FeNb2VO8 (Imm2)

The starting structure is that of FeTaO4 (Cm), with the Fe on one of its sites replaced by V, and Ta replaced by Nb.

VASP relaxed the atoms and the lattice in PBE+U, with PBE PAW potentials (O, V_pv, Fe_pv, Nb_pv), a 520 eV cutoff, Gaussian smearing of 0.05 eV, U = 3.25 eV on V d, U = 5.3 eV on Fe d and 5×5×5 k-points along the computed cell's own vectors. r2SCAN was run once at that geometry, with no U, from the same starting spins. The spins are collinear and spin–orbit coupling is left out, so no moment has an orbital part. An atom's moment is the part within a sphere round it, so the atoms' moments needn't add up to the cell's. In a test, such moments on V to Ni lay typically 0.2 to 0.4 μB from measured ordered moments. In a test, a search of spin orders like the one below ended with antiparallel spins for three in four known antiferromagnets, and with parallel ones for seven in eight ferromagnets.

Computing times, on virtual CPUs of a shared Intel Xeon server
Method | k-points | Work | Runs | Total CPU time
PBE+U (VASP) | 5×5×5 | 1 cell of 12 atoms, relaxed | 9 | 2 h
r2SCAN (VASP) | 5×5×5 | 1 cell of 12 atoms, fixed geometry | 1 | 20 min
A total includes any relaxation, mostly from another method's geometry, and further runs for band edges, spin states, other properties or references, whose cells and meshes can differ.

The PBE+U formation energy is against the pure elements, each relaxed by the same method but with no U on V or Fe. It includes the fitted corrections of Wang et al. (2021) that the Materials Project uses: −0.687 eV for each O, −1.700 eV for each V and −2.256 eV for each Fe. In a test on known compounds, such values lay typically 0.05 eV per atom from measured enthalpies, and over 0.18 in one case of ten. It doesn't show whether the crystal is stable against other compounds.

Net spin moment of the 12-atom cell: PBE+U gives 3.00 μB, r2SCAN gives 3.00 μB
Formation energy: PBE+U gives −2.654 eV/atom
Volume: PBE+U gives 11.62 Å³ per atom

In PBE+U the state given has antiparallel spins that don't cancel, and a gap at the computed k-points. Its spins started with sizes of 3 μB on V and 5 μB on Fe. The crystal was first relaxed from a start with parallel spins, and two other patterns of signs were then tried at that geometry. The lower lay 79 meV per atom of Fe or V below the first state, so it was relaxed in its turn and is the one given. The first had parallel spins, with a net moment of 7.00 μB for this cell. An order that wasn't tried may lie lower. The relaxation kept the symmetry of the atoms and their starting spins. Any distortions of under 0.02 Å were then averaged out. The crystal started in the space group Cm and ended in Imm2. That change may belong to this one state at 0 K, and need not be seen in a sample.

The crystal is orthorhombic (Imm2). Its 12-atom cell in POSCAR format:
FeNb2VO8
1.0
4.5607 -3.3642 0.0033
4.5607 3.3642 0.0033
-4.1692 0 4.5406
O V Fe Nb
8 1 1 2
Direct
0.1962 0.1962 0.9478
0.6973 0.3027 0.0024
0.3027 0.6973 0.0024
0.8038 0.8038 0.5554
0.2001 0.2001 0.4413
0.6999 0.3001 0.4904
0.3001 0.6999 0.4904
0.7999 0.7999 0.0411
0.5 0.5 0.7503
0 0 0.5035
0.5 0.5 0.2628
0 0 0.0122

Spin moments in μB, in the same order of atoms:
PBE+U: 0.09 0.01 0.01 0.09 0.09 0.07 0.07 0.09 −1.82 4.29 0.03 −0.02
r2SCAN: 0.11 0.01 0.01 0.11 0.11 0.09 0.09 0.11 −1.71 4.10 0.02 −0.05